Relaxed structures: MgBeSi2P4

In MgBeSi2P4, one Si atom in 10 (site 2 of 2) was replaced by Sn, Sb or Pb. All runs used one cell of 40 atoms, in which the atoms and the lattice relaxed.

Sn substituting for Si (site 2 of 2) in MgBeSi2P4 (I-4), 1 in 10, relaxed in r2SCAN (VASP):
{"group": "I-4", "cell": {"a": 12.064, "c": 10.461}, "sites": [["Be", "2a", 0, 0, 0], ["Be", "8g", 0.0997, 0.304, 0.5021], ["Mg", "2c", 0, 0.5, 0.25], ["Mg", "8g", 0.103, 0.7984, 0.7555], ["P", "8g", 0.037, 0.1526, 0.1153], ["P", "8g", 0.0449, 0.6378, 0.8856], ["P", "8g", 0.0525, 0.6623, 0.3829], ["P", "8g", 0.0645, 0.1625, 0.629], ["P", "8g", 0.2398, 0.7483, 0.1121], ["Si", "2d", 0, 0.5, 0.75], ["Si", "8g", 0.1019, 0.3001, 0.0012], ["Si", "8g", 0.1032, 0.7976, 0.2461], ["Sn", "2b", 0, 0, 0.5]]}

Sn substituting for Si (site 2 of 2) in MgBeSi2P4 (I-4), 1 in 10, relaxed in PBEsol (VASP):
{"group": "I-4", "cell": {"a": 12.026, "c": 10.446}, "sites": [["Be", "2a", 0, 0, 0], ["Be", "8g", 0.0993, 0.3043, 0.5018], ["Mg", "2c", 0, 0.5, 0.25], ["Mg", "8g", 0.1037, 0.7983, 0.7561], ["P", "8g", 0.0364, 0.1514, 0.1143], ["P", "8g", 0.0457, 0.6374, 0.8866], ["P", "8g", 0.0514, 0.6628, 0.3837], ["P", "8g", 0.0642, 0.1641, 0.6285], ["P", "8g", 0.2394, 0.747, 0.1111], ["Si", "2d", 0, 0.5, 0.75], ["Si", "8g", 0.102, 0.2999, 0.0012], ["Si", "8g", 0.1033, 0.7978, 0.2462], ["Sn", "2b", 0, 0, 0.5]]}

Sb substituting for Si (site 2 of 2) in MgBeSi2P4 (I-4), 1 in 10, spin-polarized, relaxed in r2SCAN (VASP):
{"group": "I-4", "cell": {"a": 12.083, "c": 10.473}, "sites": [["Be", "2a", 0, 0, 0], ["Be", "8g", 0.0995, 0.3056, 0.5026], ["Mg", "2c", 0, 0.5, 0.25], ["Mg", "8g", 0.1046, 0.798, 0.7568], ["P", "8g", 0.0365, 0.1527, 0.1152], ["P", "8g", 0.0439, 0.6378, 0.8858], ["P", "8g", 0.0528, 0.6625, 0.3826], ["P", "8g", 0.0659, 0.168, 0.6339], ["P", "8g", 0.2399, 0.7469, 0.1105], ["Sb", "2b", 0, 0, 0.5], ["Si", "2d", 0, 0.5, 0.75], ["Si", "8g", 0.1025, 0.2999, 0.0015], ["Si", "8g", 0.1043, 0.7965, 0.2449]]}

Sb substituting for Si (site 2 of 2) in MgBeSi2P4 (I-4), 1 in 10, spin-polarized, relaxed in PBEsol (VASP):
{"group": "I-4", "cell": {"a": 12.038, "c": 10.451}, "sites": [["Be", "2a", 0, 0, 0], ["Be", "8g", 0.0989, 0.3058, 0.5021], ["Mg", "2c", 0, 0.5, 0.25], ["Mg", "8g", 0.1056, 0.7978, 0.7575], ["P", "8g", 0.036, 0.1513, 0.1142], ["P", "8g", 0.045, 0.6374, 0.8867], ["P", "8g", 0.0518, 0.6629, 0.3835], ["P", "8g", 0.0651, 0.1688, 0.6329], ["P", "8g", 0.2394, 0.7458, 0.1098], ["Sb", "2b", 0, 0, 0.5], ["Si", "2d", 0, 0.5, 0.75], ["Si", "8g", 0.1026, 0.2996, 0.0015], ["Si", "8g", 0.104, 0.7968, 0.2451]]}

Pb substituting for Si (site 2 of 2) in MgBeSi2P4 (I-4), 1 in 10, relaxed in r2SCAN (VASP):
{"group": "I-4", "cell": {"a": 12.083, "c": 10.478}, "sites": [["Be", "2a", 0, 0, 0], ["Be", "8g", 0.0997, 0.305, 0.5028], ["Mg", "2c", 0, 0.5, 0.25], ["Mg", "8g", 0.1041, 0.7982, 0.7572], ["P", "8g", 0.0363, 0.1528, 0.115], ["P", "8g", 0.0439, 0.6376, 0.886], ["P", "8g", 0.0526, 0.6627, 0.3827], ["P", "8g", 0.0655, 0.1675, 0.6338], ["P", "8g", 0.2403, 0.7472, 0.1109], ["Pb", "2b", 0, 0, 0.5], ["Si", "2d", 0, 0.5, 0.75], ["Si", "8g", 0.1024, 0.3001, 0.0015], ["Si", "8g", 0.1043, 0.7968, 0.245]]}

Pb substituting for Si (site 2 of 2) in MgBeSi2P4 (I-4), 1 in 10, relaxed in PBEsol (VASP):
{"group": "I-4", "cell": {"a": 12.044, "c": 10.46}, "sites": [["Be", "2a", 0, 0, 0], ["Be", "8g", 0.0991, 0.3054, 0.5025], ["Mg", "2c", 0, 0.5, 0.25], ["Mg", "8g", 0.105, 0.7981, 0.7579], ["P", "8g", 0.0357, 0.1517, 0.114], ["P", "8g", 0.0447, 0.6373, 0.887], ["P", "8g", 0.0516, 0.6632, 0.3834], ["P", "8g", 0.065, 0.1691, 0.6335], ["P", "8g", 0.2399, 0.7458, 0.1099], ["Pb", "2b", 0, 0, 0.5], ["Si", "2d", 0, 0.5, 0.75], ["Si", "8g", 0.1026, 0.2999, 0.0015], ["Si", "8g", 0.1045, 0.797, 0.2451]]}
